Crystal record: Sc4Se4TeS (C2/m)

Sc4Se4TeS was modelled from Sb2Se2Te (R-3m) by replacing 50% of the Te by S in an ordered pattern, then replacing Sb by Sc.

Structure relaxed by r2SCAN+rVV10 in the program VASP. Also run on that structure: the hybrid HSE06 (VASP). Relaxed separately: rev-vdW-DF2 (VASP).

Computing times, on virtual CPUs of a shared Intel Xeon server
Method | k-points | One run
r2SCAN+rVV10 (VASP) | 8×5×8 | 4.4 min on 8 CPUs
rev-vdW-DF2 (VASP) | 8×5×8 | 3.1 min on 4 CPUs
HSE06 (VASP) | 5×3×5 | 31 min on 16 CPUs
One run is the wall time to compute the 10-atom cell from scratch, at fixed geometry with those k-points, plus any analysis of its bands, orbitals and charges, which differs between methods.

Spin-orbit coupling is left out of the properties listed below, though the crystal holds Te. The formation energy's elemental references include the S8 molecule.

The crystal is monoclinic (C2/m). Its primitive cell in extended XYZ format, in Å:
10
Lattice="1.9418 -3.3633 0 5.8591 3.3828 -0.0015 -0.0072 -2.2464 9.4529" pbc="T T T"
Se 1.933 -3.368 6.244
Se 3.943 0.034 6.369
Se 5.86 1.141 3.207
Se 3.851 -2.261 3.082
Sc 5.874 -1.093 1.897
Sc 1.862 -1.167 1.754
Sc 1.919 -1.134 7.554
Sc 5.932 -1.06 7.697
S 0 0 0
Te 3.9 0.01 -0.001

Property | r2SCAN+rVV10 | HSE06 | rev-vdW-DF2
Band gap (eV) | 1.42 | 1.93 | 0.96
Formation energy (eV/atom) | −1.832 | n/a | −1.627
Volume per atom (Å³) | 24.84 | n/a | 24.49
Harmonic-mean hole mass (m_e) | 0.35 | n/a | 0.31

In r2SCAN+rVV10 the gap is direct; the valence edge is mainly Se p and Te p; the conduction edge is mainly Sc d.